Relaxed structures: LiI

Biaxial strain was applied to LiI in the (001) plane. Positive strain is tensile. The atoms and the rest of the lattice relaxed, so that the only stress is the imposed one.

LiI (Fm-3m), relaxed in LDA (GPAW):
{"group": "Fm-3m", "cell": {"a": 5.822}, "sites": [["I", "4b", 0, 0, 0.5], ["Li", "4a", 0, 0, 0]]}

LiI (Fm-3m), relaxed in PBE+D3 (CP2K):
{"group": "Fm-3m", "cell": {"a": 5.961}, "sites": [["I", "4b", 0, 0, 0.5], ["Li", "4a", 0, 0, 0]]}

LiI (Fm-3m), -1.5% biaxial strain in the (001) plane, relaxed in PBEsol (VASP):
{"group": "I4/mmm", "cell": {"a": 4.111, "c": 5.956}, "sites": [["I", "2b", 0, 0, 0.5], ["Li", "2a", 0, 0, 0]]}

LiI (Fm-3m), -1.5% biaxial strain in the (001) plane, relaxed in LDA (GPAW):
{"group": "I4/mmm", "cell": {"a": 4.055, "c": 5.874}, "sites": [["I", "2b", 0, 0, 0.5], ["Li", "2a", 0, 0, 0]]}

LiI (Fm-3m), -1.5% biaxial strain in the (001) plane, relaxed in PBE+D3 (CP2K):
{"group": "I4/mmm", "cell": {"a": 4.152, "c": 6.017}, "sites": [["I", "2b", 0, 0, 0.5], ["Li", "2a", 0, 0, 0]]}

LiI (Fm-3m), -0.75% biaxial strain in the (001) plane, relaxed in PBEsol (VASP):
{"group": "I4/mmm", "cell": {"a": 4.142, "c": 5.929}, "sites": [["I", "2b", 0, 0, 0.5], ["Li", "2a", 0, 0, 0]]}

LiI (Fm-3m), -0.75% biaxial strain in the (001) plane, relaxed in LDA (GPAW):
{"group": "I4/mmm", "cell": {"a": 4.086, "c": 5.848}, "sites": [["I", "2b", 0, 0, 0.5], ["Li", "2a", 0, 0, 0]]}

LiI (Fm-3m), -0.75% biaxial strain in the (001) plane, relaxed in PBE+D3 (CP2K):
{"group": "I4/mmm", "cell": {"a": 4.184, "c": 5.989}, "sites": [["I", "2b", 0, 0, 0.5], ["Li", "2a", 0, 0, 0]]}

LiI (Fm-3m), +0.75% biaxial strain in the (001) plane, relaxed in PBEsol (VASP):
{"group": "I4/mmm", "cell": {"a": 4.205, "c": 5.876}, "sites": [["I", "2b", 0, 0, 0.5], ["Li", "2a", 0, 0, 0]]}

LiI (Fm-3m), +0.75% biaxial strain in the (001) plane, relaxed in LDA (GPAW):
{"group": "I4/mmm", "cell": {"a": 4.148, "c": 5.797}, "sites": [["I", "2b", 0, 0, 0.5], ["Li", "2a", 0, 0, 0]]}

LiI (Fm-3m), +0.75% biaxial strain in the (001) plane, relaxed in PBE+D3 (CP2K):
{"group": "I4/mmm", "cell": {"a": 4.247, "c": 5.934}, "sites": [["I", "2b", 0, 0, 0.5], ["Li", "2a", 0, 0, 0]]}

LiI (Fm-3m), +1.5% biaxial strain in the (001) plane, relaxed in PBEsol (VASP):
{"group": "I4/mmm", "cell": {"a": 4.236, "c": 5.851}, "sites": [["I", "2b", 0, 0, 0.5], ["Li", "2a", 0, 0, 0]]}

LiI (Fm-3m), +1.5% biaxial strain in the (001) plane, relaxed in LDA (GPAW):
{"group": "I4/mmm", "cell": {"a": 4.179, "c": 5.773}, "sites": [["I", "2b", 0, 0, 0.5], ["Li", "2a", 0, 0, 0]]}

LiI (Fm-3m), +1.5% biaxial strain in the (001) plane, relaxed in PBE+D3 (CP2K):
{"group": "I4/mmm", "cell": {"a": 4.278, "c": 5.907}, "sites": [["I", "2b", 0, 0, 0.5], ["Li", "2a", 0, 0, 0]]}

LiI (Fm-3m), +1.5% biaxial strain in the (001) plane, other dimensions held, relaxed in PBEsol (VASP):
{"group": "I4/mmm", "cell": {"a": 4.236, "c": 5.902}, "sites": [["I", "2b", 0, 0, 0.5], ["Li", "2a", 0, 0, 0]]}

LiI (Fm-3m), +1.5% biaxial strain in the (001) plane, other dimensions held, relaxed in LDA (GPAW):
{"group": "I4/mmm", "cell": {"a": 4.179, "c": 5.822}, "sites": [["I", "2b", 0, 0, 0.5], ["Li", "2a", 0, 0, 0]]}

LiI (Fm-3m), +1.5% biaxial strain in the (001) plane, other dimensions held, relaxed in PBE+D3 (CP2K):
{"group": "I4/mmm", "cell": {"a": 4.278, "c": 5.961}, "sites": [["I", "2b", 0, 0, 0.5], ["Li", "2a", 0, 0, 0]]}
